Crystal record: Nb5Ni4Cu4 (I4/m)

The starting structure is that of Nb5Cu4Si4 (I4/m), with Cu replaced by Ni, and Si replaced by Cu.

Method
VASP relaxed the atoms and the lattice in PBE, with PBE PAW potentials (Ni_pv, Cu, Nb_pv), a 520 eV cutoff, Gaussian smearing of 0.1 eV and 8×8×8 k-points along the computed cell's own vectors. The spins are collinear and spin–orbit coupling is left out, so no moment has an orbital part. An atom's moment is the part within a sphere round it, so the atoms' moments needn't add up to the cell's.

Computing times, on virtual CPUs of a shared server
Method | k-points | Work | Runs | Total CPU time
PBE (VASP) | 8×8×8 | 1 cell of 13 atoms, relaxed | 7 | 16 h
A total includes any relaxation, mostly from another method's geometry, and further runs for band edges, spin states, other properties or references, whose cells and meshes can differ.

The PBE formation energy is against the pure elements, each relaxed by the same method, and has no fitted corrections. In a test on known compounds, such values lay typically 0.05 eV per atom from measured enthalpies, and over 0.18 in one case of ten.

Results
Net spin moment of the 13-atom cell: PBE gives 0.00 μB
Formation energy: PBE gives 0.073 eV/atom
Volume: PBE gives 14.23 Å³ per atom

In PBE the state given has no atom with a moment of 0.1 μB or more, and no gap or one of under 0.1 eV. Its spins started with sizes of 1.5 μB on Ni. The crystal was first relaxed from a start with parallel spins, and two other patterns of signs were then tried at that geometry. Both ended with much the same moments as the first. An order that wasn't tried may lie lower. The relaxation kept the symmetry of the atoms and their starting spins. Any distortions of under 0.02 Å were then averaged out.

As the formation energy is positive, the crystal is unstable against its elements in this method.

Structure
The crystal is tetragonal, I4/m (No. 87), with a = 10.119 Å, c = 3.613 Å. These and the sites are of the conventional cell, and the computed one has 13 atoms.

Element | Site | Position | Spin moment in PBE (μB)
Ni | 8h | 0.4041, 0.0796, 0 | 0.00
Cu | 8h | 0.2512, 0.4252, 0 | 0.00
Nb | 2b | 0, 0, 1/2 | 0.00
Nb | 8h | 0.1111, 0.2093, 0 | 0.00